Crystal record: Ga3PNSb (Cm)

This crystal was built from In3PAsSb (Cm; itself made from InP by substitution) by replacing In by Ga, then replacing As by N.

VASP relaxed the cell in PBEsol, with PBE PAW potentials (N, P, Ga_d, Sb), a 520 eV cutoff, Gaussian smearing of 0.1 eV. A copy was also relaxed with the machine-learned potential MACE-MPA-0.

Computing times, on virtual CPUs of a shared server
Method | k-points | One run
PBEsol (VASP) | 9×9×7 | 4.2 min on 4 CPUs
MACE-MPA-0 | n/a | under 1 s on 1 CPU
One run is the wall time to compute the 6-atom cell from scratch, at fixed geometry with those k-points, plus any analysis of its bands, orbitals and charges, which differs between methods.

The density of states is a broadened average over interpolated bands, and can be 20% or more from the value at the Fermi level itself. The formation energy's elemental references include orthorhombic P.

Formation energy (eV/atom): PBEsol gives −0.160, MACE-MPA-0 gives −0.151
Volume per atom (Å³): PBEsol gives 18.94, MACE-MPA-0 gives 19.67
Bulk modulus (GPa): MACE-MPA-0 gives 59
Density of states at E_F (states/eV per atom): PBEsol gives 0.12

It has no band gap in PBEsol.

At 0 K, MACE-MPA-0 finds no imaginary vibration in a supercell of 48 atoms.

The crystal is monoclinic (Cm). Its primitive cell in extended XYZ format, in Å:
6
Lattice="6.2801 -1.8628 0.0087 6.2801 1.8628 0.0087 -2.2769 0 4.8533" pbc="T T T"
P 4.52 0 3.594
N 10.323 0 0.439
Ga 9.919 0 4.735
Ga 6.892 0 3.717
Ga 3.728 0 1.352
Sb 1.179 0 1.997